Crystal record: Sm2CoMnO6 (P21/c)

The starting structure is Materials Project mp-1188690.

VASP relaxed the atoms and the lattice in PBE+U, with PBE PAW potentials (O, Mn_pv, Co, Sm_3), a 520 eV cutoff, Gaussian smearing of 0.05 eV, U = 3.9 eV on Mn d, U = 3.32 eV on Co d and 5×4×3 k-points along the computed cell's own vectors. r2SCAN was run once at that geometry, with no U, from the same starting spins. The spins are collinear and spin–orbit coupling is left out, so no moment has an orbital part. An atom's moment is the part within a sphere round it, so the atoms' moments needn't add up to the cell's. In a test, such moments on V to Ni lay typically 0.2 to 0.4 μB from measured ordered moments. In a test, a search of spin orders like the one below ended with antiparallel spins for three in four known antiferromagnets, and with parallel ones for seven in eight ferromagnets.

Computing times, on virtual CPUs of a shared Intel Xeon server
Method | k-points | Work | Runs | Total CPU time
PBE+U (VASP) | 5×4×3 | 1 cell of 20 atoms, relaxed | 12 | 13 h
r2SCAN (VASP) | 5×4×3 | 1 cell of 20 atoms, fixed geometry | 1 | 71 min
A total includes any relaxation, mostly from another method's geometry, and further runs for band edges, spin states, other properties or references, whose cells and meshes can differ.

The 4f electrons of Sm are frozen in the core, as in Sm³⁺, so no computed moment includes theirs. By Hund's rules the free ion has 0.71 μB, from spin and orbit together, and a crystal's field can lower that. The PBE+U formation energy is against the pure elements, each relaxed by the same method but with no U on Mn or Co. It includes the fitted corrections of Wang et al. (2021) that the Materials Project uses: −0.687 eV for each O, −1.668 eV for each Mn and −1.638 eV for each Co. In a test on known compounds, such values lay typically 0.05 eV per atom from measured enthalpies, and over 0.18 in one case of ten. It doesn't show whether the crystal is stable against other compounds.

The crystal is monoclinic, P21/c (No. 14), with a = 5.382 Å, b = 5.646 Å, c = 9.365 Å, β = 124.9°. These and the sites are of the conventional cell, and the computed one has 20 atoms.

Element | Site | Position | Spin moment in PBE+U, without the 4f electrons of Sm (μB) | Spin moment in r2SCAN, without the 4f electrons of Sm (μB)
O | 4e | 0.1468, 0.4715, 0.2427 | 0.00 | 0.04
O | 4e | 0.2420, 0.7880, 0.0517 | 0.00 | 0.04
O | 4e | 0.3388, 0.3067, 0.0478 | 0.00 | 0.04
Mn | 2c | 0, 0, 1/2 | 3.28 | 3.04
Co | 2b | 1/2, 0, 0 | 2.61 | 2.57
Sm | 4e | 0.2672, 0.0645, 0.2506 | 0.01 | 0.01

Net spin moment of the 20-atom cell, without the 4f electrons of Sm: PBE+U gives 12.00 μB, r2SCAN gives 12.00 μB
Formation energy: PBE+U gives −2.834 eV/atom
Volume: PBE+U gives 11.67 Å³ per atom

In PBE+U the state given has parallel spins, and a gap at the computed k-points. Its spins started with sizes of 5 μB on Mn and 4 μB on Co. The crystal was first relaxed from a start with parallel spins, and two other patterns of signs were then tried at that geometry. The first state is the one given. The nearest other had antiparallel spins that cancel, and lay 35 meV per atom of Co or Mn above it. An order that wasn't tried may lie lower. The same was done from low starting moments on Co, which ended 63 meV per atom higher, with up to 0.8 μB on Co. The relaxation kept the symmetry of the atoms and their starting spins. Any distortions of under 0.02 Å were then averaged out.